Relaxed structures: Pb3SnSe2Te2

In Pb3SnSe2Te2, every Pb atom was replaced by Mg, Ge, Cd or Hg. Each began in the structure of Pb3SnSe2Te2, and the atoms and the lattice relaxed within its symmetry.

Pb3SnSe2Te2 (Pmmm), unstable to distortion according to a learned potential, relaxed in PBEsol (VASP):
{"group": "Pmmm", "cell": {"a": 4.423, "b": 6.241, "c": 8.854}, "sites": [["Pb", "1c", 0, 0, 0.5], ["Pb", "2t", 0.5, 0.5, 0.2493], ["Se", "2s", 0.5, 0, 0.2436], ["Sn", "1a", 0, 0, 0], ["Te", "1e", 0, 0.5, 0], ["Te", "1g", 0, 0.5, 0.5]]}

Mg3SnSe2Te2 (Pmmm), unstable to distortion according to a learned potential, relaxed in PBEsol (VASP):
{"group": "Pmmm", "cell": {"a": 4.085, "b": 5.918, "c": 8.201}, "sites": [["Mg", "1c", 0, 0, 0.5], ["Mg", "2t", 0.5, 0.5, 0.254], ["Se", "2s", 0.5, 0, 0.2674], ["Sn", "1a", 0, 0, 0], ["Te", "1e", 0, 0.5, 0], ["Te", "1g", 0, 0.5, 0.5]]}

Ge3SnSe2Te2 (Pmmm), unstable to distortion according to a learned potential, relaxed in PBEsol (VASP):
{"group": "Pmmm", "cell": {"a": 4.117, "b": 5.884, "c": 8.247}, "sites": [["Ge", "1c", 0, 0, 0.5], ["Ge", "2t", 0.5, 0.5, 0.2529], ["Se", "2s", 0.5, 0, 0.2625], ["Sn", "1a", 0, 0, 0], ["Te", "1e", 0, 0.5, 0], ["Te", "1g", 0, 0.5, 0.5]]}

Cd3SnSe2Te2 (Pmmm), unstable to distortion according to a learned potential, relaxed in PBEsol (VASP):
{"group": "Pmmm", "cell": {"a": 4.174, "b": 5.914, "c": 8.31}, "sites": [["Cd", "1c", 0, 0, 0.5], ["Cd", "2t", 0.5, 0.5, 0.2529], ["Se", "2s", 0.5, 0, 0.2552], ["Sn", "1a", 0, 0, 0], ["Te", "1e", 0, 0.5, 0], ["Te", "1g", 0, 0.5, 0.5]]}

Hg3SnSe2Te2 (Pmmm), unstable to distortion according to a learned potential, relaxed in PBEsol (VASP):
{"group": "Pmmm", "cell": {"a": 4.155, "b": 5.943, "c": 8.364}, "sites": [["Hg", "1c", 0, 0, 0.5], ["Hg", "2t", 0.5, 0.5, 0.2516], ["Se", "2s", 0.5, 0, 0.2414], ["Sn", "1a", 0, 0, 0], ["Te", "1e", 0, 0.5, 0], ["Te", "1g", 0, 0.5, 0.5]]}

Cd3SnSe2Te2 (Pmmm), held on the lattice of Pb3SnSe2Te2, relaxed in r2SCAN (VASP):
{"group": "Pmmm", "cell": {"a": 4.478, "b": 6.337, "c": 8.957}, "sites": [["Cd", "1c", 0, 0, 0.5], ["Cd", "2t", 0.5, 0.5, 0.2547], ["Se", "2s", 0.5, 0, 0.257], ["Sn", "1a", 0, 0, 0], ["Te", "1e", 0, 0.5, 0], ["Te", "1g", 0, 0.5, 0.5]]}

Cd3SnSe2Te2 (Pmmm), held on the lattice of Pb3SnSe2Te2, relaxed in PBEsol (VASP):
{"group": "Pmmm", "cell": {"a": 4.415, "b": 6.251, "c": 8.838}, "sites": [["Cd", "1c", 0, 0, 0.5], ["Cd", "2t", 0.5, 0.5, 0.2541], ["Se", "2s", 0.5, 0, 0.2551], ["Sn", "1a", 0, 0, 0], ["Te", "1e", 0, 0.5, 0], ["Te", "1g", 0, 0.5, 0.5]]}
